Relaxed structures: MoN

Biaxial strain was applied to MoN in the (0001) plane. Positive strain is tensile. The atoms and the rest of the lattice relaxed, so that the only stress is the imposed one.

MoN (P63/mmc), +0.75% biaxial strain in the (0001) plane, relaxed in PBEsol (Quantum ESPRESSO):
{"group": "P6_3/mmc", "cell": {"a": 2.847, "c": 5.619}, "sites": [["Mo", "2a", 0, 0, 0], ["N", "2d", "1/3", "2/3", 0.75]]}

MoN (P63/mmc), +1.5% biaxial strain in the (0001) plane, relaxed in PBEsol (Quantum ESPRESSO):
{"group": "P6_3/mmc", "cell": {"a": 2.868, "c": 5.595}, "sites": [["Mo", "2a", 0, 0, 0], ["N", "2d", "1/3", "2/3", 0.75]]}

MoN (P63/mmc), +2.25% biaxial strain in the (0001) plane, relaxed in PBEsol (Quantum ESPRESSO):
{"group": "P6_3/mmc", "cell": {"a": 2.889, "c": 5.571}, "sites": [["Mo", "2a", 0, 0, 0], ["N", "2d", "1/3", "2/3", 0.75]]}

MoN (P63/mmc), +2.25% biaxial strain in the (0001) plane, other dimensions held, relaxed in PBEsol (Quantum ESPRESSO):
{"group": "P6_3/mmc", "cell": {"a": 2.889, "c": 5.643}, "sites": [["Mo", "2a", 0, 0, 0], ["N", "2d", "1/3", "2/3", 0.75]]}
